Relaxed structures: GaTaSe4

A uniaxial stress strained GaTaSe4 along [001]. Positive strain is tensile. Indices refer to the conventional cell of the ordered crystal (P2/m). On the hexagonal axes of the simpler crystal in which Ga and Ta aren't told apart, [001] is of the type <10-10>. The atoms and the rest of the lattice relaxed, so that the only stress is the imposed one.

GaTaSe4 (P2/m), -1.5% uniaxial strain along [001], relaxed in PBE+D3(BJ) (VASP):
{"group": "P2/m", "cell": {"a": 5.882, "b": 3.544, "c": 6.409, "beta": 91.9}, "sites": [["Ga", "1f", 0, 0.5, 0.5], ["Se", "2m", 0.2496, 0, 0.6734], ["Se", "2n", 0.2717, 0.5, 0.1611], ["Ta", "1a", 0, 0, 0]]}

GaTaSe4 (P2/m), +1.5% uniaxial strain along [001], relaxed in PBE+D3(BJ) (VASP):
{"group": "P2/m", "cell": {"a": 5.838, "b": 3.515, "c": 6.604, "beta": 91.36}, "sites": [["Ga", "1f", 0, 0.5, 0.5], ["Se", "2m", 0.2477, 0, 0.6762], ["Se", "2n", 0.2712, 0.5, 0.1607], ["Ta", "1a", 0, 0, 0]]}

GaTaSe4 (P2/m), +3% uniaxial strain along [001], relaxed in PBE+D3(BJ) (VASP):
{"group": "P2/m", "cell": {"a": 5.824, "b": 3.501, "c": 6.702, "beta": 91.03}, "sites": [["Ga", "1f", 0, 0.5, 0.5], ["Se", "2m", 0.2464, 0, 0.6772], ["Se", "2n", 0.2708, 0.5, 0.1598], ["Ta", "1a", 0, 0, 0]]}

GaTaSe4 (P2/m), +3% uniaxial strain along [001], other dimensions held, relaxed in PBE+D3(BJ) (VASP):
{"group": "P2/m", "cell": {"a": 5.856, "b": 3.531, "c": 6.702, "beta": 91.72}, "sites": [["Ga", "1f", 0, 0.5, 0.5], ["Se", "2m", 0.2439, 0, 0.678], ["Se", "2n", 0.2694, 0.5, 0.1597], ["Ta", "1a", 0, 0, 0]]}
